Relaxed structures: InBiSb4Se6Te3

Biaxial strain was applied to a sheet of InBiSb4Se6Te3 in its plane. Positive strain is tensile. Only the atoms relaxed in the strained cells.

A sheet of InBiSb4Se6Te3, relaxed in PBEsol (VASP):
15
Lattice="10.8344 0.0005 0 -0.7715 4.0149 0 0 0 20.2359" pbc="T T F"
Se 4.254 2.899 6.549
Se 1.1 0.211 6.643
Se 8.171 1.57 6.672
Sb 5.809 1.116 8.037
In 8.881 3.788 8.046
Sb 1.923 2.451 8.079
Te 10.418 2.002 10.043
Te 3.5 0.673 10.115
Te 6.603 3.35 10.066
Sb 8.097 1.556 12.147
Sb 4.279 2.904 12.136
Bi 1.171 0.225 12.2
Se 5.832 1.121 13.639
Se 2.049 2.475 13.717
Se 8.801 3.773 13.68

A sheet of InBiSb4Se6Te3, +1.2% biaxial strain in its plane, relaxed in PBEsol (VASP):
15
Lattice="10.9635 0.0002 0 -0.7808 4.0632 0 0 0 20.2359" pbc="T T F"
Se 4.301 2.933 6.594
Se 1.107 0.213 6.693
Se 8.27 1.589 6.714
Sb 5.876 1.129 8.054
Sb 1.94 2.48 8.106
In 8.984 3.833 8.059
Te 3.543 0.681 10.117
Te 10.547 2.027 10.052
Te 6.683 3.391 10.062
Sb 8.191 1.574 12.124
Sb 4.334 2.939 12.117
Bi 1.184 0.228 12.182
Se 5.91 1.136 13.595
Se 8.902 3.817 13.633
Se 2.079 2.506 13.669

A sheet of InBiSb4Se6Te3, +2.4% biaxial strain in its plane, relaxed in PBEsol (VASP):
15
Lattice="11.0935 0.0002 0 -0.7901 4.1114 0 0 0 20.2359" pbc="T T F"
Se 4.351 2.968 6.636
Se 8.365 1.608 6.745
Se 1.098 0.211 6.757
Sb 5.94 1.141 8.061
Sb 1.95 2.506 8.14
In 9.065 3.874 8.072
Te 3.59 0.69 10.118
Te 10.687 2.054 10.068
Te 6.772 3.433 10.052
Sb 8.29 1.593 12.101
Sb 4.388 2.975 12.102
Bi 1.199 0.23 12.16
Se 5.995 1.152 13.55
Se 2.125 2.54 13.621
Se 9.007 3.863 13.586

A sheet of InBiSb4Se6Te3, +4.8% biaxial strain in its plane, relaxed in PBEsol (VASP):
15
Lattice="11.3535 0.0002 0 -0.8086 4.2077 0 0 0 20.2359" pbc="T T F"
Se 8.448 1.623 6.642
Se 4.53 3.052 6.704
Se 0.936 0.18 6.989
In 9.044 3.92 7.941
Sb 6.061 1.165 8.022
Sb 1.876 2.542 8.291
Te 7.066 3.539 10.014
Te 3.66 0.703 10.106
Te -0.311 2.122 10.205
Bi 1.26 0.242 12.143
Sb 8.527 1.639 12.088
Sb 4.496 3.045 12.081
Se 6.195 1.19 13.437
Se 9.248 3.959 13.527
Se 2.374 2.638 13.579
